SnGeC4O12 (C2)

SnGeC4O12 was derived from GeSi2O6 (C2; itself made from SiO2 by substitution) by replacing 50% of the Ge by Sn in an ordered pattern, then replacing Si by Ti, then replacing Ti by C.

The geometry is from PBEsol (our DFT code, 420 eV cutoff) under symmetry constraints. Single-point runs followed with the hybrid B3LYP (VASP). Values from the machine-learned potential MACE-MPA-0 follow a separate relaxation.

Computing times, on virtual CPUs of a shared Intel Xeon (Granite Rapids) server
Method | k-points | One run
PBEsol (our DFT code) | 6×6×2 | 93 s on 1 CPU
r2SCAN (our DFT code) | 6×6×2 | 30 s on 1 CPU
B3LYP (VASP) | 3×3×1 | not given
MACE-MPA-0 | n/a | under 1 s on 1 CPU
One run is the wall time to compute the 18-atom cell from scratch, at fixed geometry with those k-points, plus any analysis of its bands, orbitals and charges, which differs between methods.

An atom moved by 0.9 Å as the cell relaxed, so its bonds may not be those that it was built with. The cell's proportions changed by 23% as it relaxed. The B3LYP k-mesh misses a band edge, which was reached by a step of 0.08 eV along the PBEsol bands. The formation energy's elemental references include diamond-cubic C.

Monoclinic, C2 (No. 5), with a = 8.461 Å, b = 4.074 Å, c = 9.590 Å, β = 94.5°
O 4c (0.195, 0.405, 0.201), 4c (0.192, 0.904, 0.301), 4c (0.140, 0.821, 0.062), 4c (0.388, 0.294, 0.367), 4c (0.137, 0.304, 0.434), 4c (0.108, 0.292, 0.833)
C 4c (0.229, 0.235, 0.329), 4c (0.236, 0.749, 0.178)
Sn 2a (0, 0.420, 0)
Ge 2b (0, 0.576, 1/2)

Band gap (eV): PBEsol gives 2.92, B3LYP gives 5.00
Formation energy (eV/atom): PBEsol gives −1.189, MACE-MPA-0 gives −1.228
Volume per atom (Å³): PBEsol gives 9.15, MACE-MPA-0 gives 9.61
Harmonic-mean electron mass (m_e): PBEsol gives 0.900

In PBEsol the gap is indirect; the valence edge is mainly O p; the conduction edge is mainly Sn s and O p.

At 0 K, PBEsol finds it unstable against strain.